Orthorhombic Zn8N4HF3 from first principles

Zn8N4HF3 was derived from Mg2NF (I41/amd) by replacing Mg by Zn, then replacing 25% of the F by H in an ordered pattern.

Method
The geometry is from HSE06 (VASP, 520 eV cutoff) under symmetry constraints. Single-point runs followed with GLLB-SC (GPAW). Values from r2SCAN (VASP) and the machine-learned potential PET-MAD-S 1.6 follow a separate relaxation.

Computing times, on virtual CPUs of a shared AMD EPYC server
Method | k-points | One run
HSE06 (VASP) | 3×3×3 | not given
r2SCAN (VASP) | 4×5×5 | not given
GLLB-SC (GPAW) | 4×5×5 | 5.5 min on 2 CPUs
MS1 (VASP) | 4×5×5 | not given
r2SCANh (VASP) | 2×3×3 | not given
PET-MAD-S 1.6 | n/a | under 1 s on 1 CPU
One run is the wall time to compute the 16-atom cell from scratch, at fixed geometry with those k-points, plus any analysis of its bands, orbitals and charges, which differs between methods. Semilocal runs correct the energies, forces and stresses of HSE06 (VASP) for a coarse k-mesh, and a single run's time leaves them out.

A machine-learned potential finds that this structure, once disturbed, distorts and gains at least 63 meV per atom. The HSE06 k-mesh is coarse, which can put its gap about 0.05 eV off.

Structure
The crystal is orthorhombic (C222). Its primitive cell in fractional coordinates:
a, b, c = 5.822, 5.821, 5.956 Å; α, β, γ = 60.75°, 90°, 90°
N 0.7527 0.5 0.5
N 0.2473 0 0.5
N 0 0.5 0
N 0.5 0 0
H 0 0 0
F 0.5 0.5 0
F 0.748 0 0.5
F 0.252 0.5 0.5
Zn 0.5 0.795 0.4099
Zn 0 0.2968 0.4064
Zn 0.7595 0.716 0.0875
Zn 0.2405 0.1965 0.0875
Zn 0.7595 0.284 0.9125
Zn 0.2405 0.8035 0.9125
Zn 0 0.7032 0.5936
Zn 0.5 0.205 0.5901

Properties
Property | HSE06 | r2SCAN | PET-MAD-S 1.6 | GLLB-SC
Band gap (eV) | 2.54 | 1.69 | n/a | 2.29
Formation energy (eV/atom) | −0.601 | −0.698 | −0.702 | n/a
Volume per atom (Å³) | 11.01 | 10.85 | 10.78 | n/a
Harmonic-mean electron mass (m_e) | n/a | 0.330 | n/a | n/a

In HSE06 the gap is indirect; the conduction edge is mainly Zn s and N s.

Stability
At 0 K, PET-MAD-S 1.6 finds it unstable, with imaginary vibration at the zone centre (down to 139i cm⁻¹).